Computed properties of KTlGe (P-6m2)

This crystal was derived from KAlGe (P-6m2) by replacing Al by Tl.

Structure relaxed by r2SCAN in the program VASP. Relaxed separately: PBEsol (Quantum ESPRESSO), the machine-learned potential MACE-MPA-0 and r2SCAN+rVV10 (VASP).

Computing times, on virtual CPUs of a shared Intel Xeon server
Method | k-points | One run
r2SCAN (VASP) | 10×10×7 | not given
r2SCAN (GPAW) | 10×10×7 | 90 s on 2 CPUs
PBEsol (Quantum ESPRESSO) | 10×10×7 | not given
r2SCAN+rVV10 (VASP) | 10×10×7 | not given
TASK (VASP) | 10×10×7 | not given
HSE06 (VASP) | 10×10×6 | not given
MACE-MPA-0 | n/a | under 1 s on 1 CPU
One run is the wall time to compute the 3-atom cell from scratch, at fixed geometry with those k-points, plus any analysis of its bands, orbitals and charges, which differs between methods. HSE06 (VASP) takes its exact exchange from every second k-point along each axis.

A machine-learned potential finds that this structure, once disturbed, distorts and gains at least 8 meV per atom. The density of states is a broadened average over interpolated bands, and can be 20% or more from the value at the Fermi level itself.

data_KTlGe
_symmetry_space_group_name_H-M 'P-6m2'
_symmetry_Int_Tables_number 187
_cell_length_a 4.616
_cell_length_b 4.616
_cell_length_c 5.454
_cell_angle_alpha 90
_cell_angle_beta 90
_cell_angle_gamma 120
loop_
_atom_site_label
_atom_site_fract_x
_atom_site_fract_y
_atom_site_fract_z
Tl1 0.3333 0.6667 0.5
K1 0 0 0
Ge1 0.6667 0.3333 0.5

Formation energy (eV/atom): r2SCAN gives −0.083, PBEsol gives −0.021, MACE-MPA-0 gives −0.009, r2SCAN+rVV10 gives −0.068
Volume per atom (Å³): r2SCAN gives 33.54, PBEsol gives 33.03, MACE-MPA-0 gives 34.88, r2SCAN+rVV10 gives 32.74
Bulk modulus (GPa): MACE-MPA-0 gives 18
Density of states at E_F (states/eV per atom): r2SCAN gives 0.10, PBEsol gives 0.14, r2SCAN+rVV10 gives 0.10

It has no band gap in r2SCAN, and the states at the Fermi level are mainly Ge p and Tl p. It has none in HSE06 either.

At 0 K, MACE-MPA-0 finds a vibration that is very soft or unstable.